WTaC (R3m)

WTaC was derived from WMoC (R3m; itself made from Mo2N by substitution) by replacing Mo by Ta.

The geometry is from PBEsol (420 eV cutoff) under symmetry constraints. Values from the machine-learned potential SevenNet-l3i5 follow a separate relaxation.

Computing times, on virtual CPUs of a shared Intel Xeon (Granite Rapids) server
Method | k-points | One run
PBEsol | 16×16×16 | 2 min on 1 CPU
r2SCAN | 16×16×16 | 3.2 min on 2 CPUs
SevenNet-l3i5 | n/a | under 1 s on 1 CPU
One run is the wall time to compute the 3-atom cell from scratch, at fixed geometry with those k-points, plus any analysis of its bands, orbitals and charges, which differs between methods.

The formation energy's elemental references include diamond-cubic C. The plasma energy is the unscreened one, from the bands' slopes on the Fermi surface, which was sampled on a fine grid of its own, and not on the k-mesh. It is not the plasmon's energy, which is shifted by transitions between bands. Among metals that have been measured, Drude fits to optical data mostly come within 10% of such values for simple and noble metals. They are up to about 40% lower for transition metals and their compounds, and lower still for strongly correlated ones. The mean over directions is a root mean square. Spin-orbit coupling can matter with Ta and W: in tests on metals with 5d elements, it lowered the plasma energy by 5% typically and 17% at most. The resistivity is only the part that phonons cause in a perfect, ordered crystal, by the Boltzmann equation with harmonic phonons and no thermal expansion. In tests, half of 39 compounds measured 1.2 to 2 times PBEsol's, in part from their defects. A third measured more, carbides often several times as much, and a few somewhat less. Spin-orbit coupling is left out, and can matter with Ta or W: in tests with Ta, W, Re, Ir and Pt, leaving it out put the resistivity 4 to 36% low. The mean over directions is the inverse of the mean conductivity, and is near a polycrystal's value.

The crystal is trigonal (R3m). Its primitive cell in JSON:
{"lattice_angstrom": [[-3.0275, 0.0, 0.0], [1.5138, -2.6219, 0.0], [1.5138, 0.874, 4.8914]], "species": ["C", "Ta", "W"], "fractional": [[0.0042, 0.0021, 0.0063], [0.497, 0.2485, 0.7455], [0.4988, 0.7494, 0.2481]]}

At 0 K, PBEsol finds no imaginary vibration in a supercell of 81 atoms.

Formation energy (eV/atom): PBEsol gives −0.285, SevenNet-l3i5 gives −0.244
Volume per atom (Å³): PBEsol gives 12.94, SevenNet-l3i5 gives 13.53
Resistivity from phonons at 300 K (mean over directions), in μΩ cm: PBEsol gives 18.4
Drude plasma energy (mean over directions), in eV: PBEsol gives 5.59

It has no band gap in PBEsol, and the states at the Fermi level are mainly W d and Ta d.